Relaxed structures: CoCu

Biaxial strain was applied to CoCu in the (001) plane. Positive strain is tensile. Indices refer to the conventional cell of the ordered crystal (Pmm2). On the cubic axes of the simpler crystal in which Co and Cu aren't told apart, (001) is of the type {110}. The atoms and the rest of the lattice relaxed, so that the only stress is the imposed one.

CoCu (Pmm2), -1.5% biaxial strain in the (001) plane, spin-polarized, relaxed in PBEsol (GPAW):
{"group": "Pmm2", "cell": {"a": 2.436, "b": 3.498, "c": 7.577}, "sites": [["Co", "1a", 0, 0, 0.004], ["Co", "1a", 0, 0, 0.6732], ["Co", "1d", 0.5, 0.5, 0.1567], ["Cu", "1a", 0, 0, 0.3328], ["Cu", "1d", 0.5, 0.5, 0.4999], ["Cu", "1d", 0.5, 0.5, 0.8334]]}

CoCu (Pmm2), -0.75% biaxial strain in the (001) plane, spin-polarized, relaxed in PBEsol (GPAW):
{"group": "Pmm2", "cell": {"a": 2.454, "b": 3.525, "c": 7.523}, "sites": [["Co", "1a", 0, 0, 0.0034], ["Co", "1a", 0, 0, 0.6735], ["Co", "1d", 0.5, 0.5, 0.1571], ["Cu", "1a", 0, 0, 0.3332], ["Cu", "1d", 0.5, 0.5, 0.4998], ["Cu", "1d", 0.5, 0.5, 0.833]]}

CoCu (Pmm2), +0.75% biaxial strain in the (001) plane, spin-polarized, relaxed in PBEsol (GPAW):
{"group": "Pmm2", "cell": {"a": 2.491, "b": 3.578, "c": 7.428}, "sites": [["Co", "1a", 0, 0, 0.0022], ["Co", "1a", 0, 0, 0.6743], ["Co", "1d", 0.5, 0.5, 0.1578], ["Cu", "1a", 0, 0, 0.3339], ["Cu", "1d", 0.5, 0.5, 0.4996], ["Cu", "1d", 0.5, 0.5, 0.8322]]}

CoCu (Pmm2), +1.5% biaxial strain in the (001) plane, spin-polarized, relaxed in PBEsol (GPAW):
{"group": "Pmm2", "cell": {"a": 2.51, "b": 3.605, "c": 7.386}, "sites": [["Co", "1a", 0, 0, 0.0016], ["Co", "1a", 0, 0, 0.6747], ["Co", "1d", 0.5, 0.5, 0.1582], ["Cu", "1a", 0, 0, 0.3342], ["Cu", "1d", 0.5, 0.5, 0.4995], ["Cu", "1d", 0.5, 0.5, 0.8318]]}

CoCu (Pmm2), +1.5% biaxial strain in the (001) plane, other dimensions held, spin-polarized, relaxed in PBEsol (GPAW):
{"group": "Pmm2", "cell": {"a": 2.51, "b": 3.605, "c": 7.474}, "sites": [["Co", "1a", 0, 0, 0.0022], ["Co", "1a", 0, 0, 0.6748], ["Co", "1d", 0.5, 0.5, 0.1574], ["Cu", "1a", 0, 0, 0.3339], ["Cu", "1d", 0.5, 0.5, 0.4997], ["Cu", "1d", 0.5, 0.5, 0.8321]]}
